Monoclinic CdCuV2O7 from first principles

This crystal was derived from CdZnV2O7 (C2; itself made from Cd2V2O7 by substitution) by replacing Zn by Cu. Relaxed with LDA (VASP) in place of LDA (GPAW), this cell has proportions that differ by 2%, so its geometry is uncertain.

LDA: plane-wave DFT (GPAW), gave the structure
r2SCANh: hybrid DFT (VASP), at the LDA geometry
SevenNet-l3i5: machine-learned potential, relaxed for itself
r2SCAN: meta-GGA DFT (VASP), at the LDA geometry

Computing times, on virtual CPUs of a shared server
Method | k-points | One run
LDA (GPAW) | 5×5×6 | 4.1 min on 8 CPUs
r2SCAN (VASP) | 5×5×6 | not given
r2SCANh (VASP) | 3×3×3 | not given
SevenNet-l3i5 | n/a | 1.3 s on 1 CPU
One run is the wall time to compute the 11-atom cell from scratch, at fixed geometry with those k-points, plus any analysis of its bands, orbitals and charges, which differs between methods.

The r2SCANh k-mesh misses a band edge, which was reached by a step of 0.19 eV along the LDA bands. The spins were started parallel, and another order may lie lower.

Property | Method and value
Band gap (eV) | LDA gives 0.00, r2SCANh gives 2.07, r2SCAN gives 0.63
Formation energy (eV/atom) | LDA gives −2.030
Spin moment per atom (μB) | LDA gives 0.09, r2SCANh gives 0.09, r2SCAN gives 0.09
Volume per atom (Å³) | LDA gives 12.05, SevenNet-l3i5 gives 13.39

It has no band gap in LDA.

At 0 K, SevenNet-l3i5 finds it unstable, with imaginary vibration at the zone centre (down to 39i cm⁻¹).

The crystal is monoclinic (C2). Its primitive cell in POSCAR format:
CdCuV2O7
1.0
-5.349 0.039 0.045
1.4509 -5.1486 0.045
0.5683 0.745 4.8087
O V Cu Cd
7 2 1 1
Direct
0.8907 0.5666 0.3033
0.4334 0.1093 0.6967
0.0429 0.3723 0.7384
0.6277 0.9571 0.2616
0.0482 0.9518 0
0.5819 0.6005 0.7824
0.3995 0.4181 0.2176
0.2458 0.2389 0.9067
0.7611 0.7542 0.0933
0.6772 0.3228 0.5
0.2917 0.7083 0.5

V has 4 O at 1.65 to 1.74 Å; Cd has 6 O at 2.15 to 2.41 Å; Cu has 6 O at 1.90 to 2.12 Å.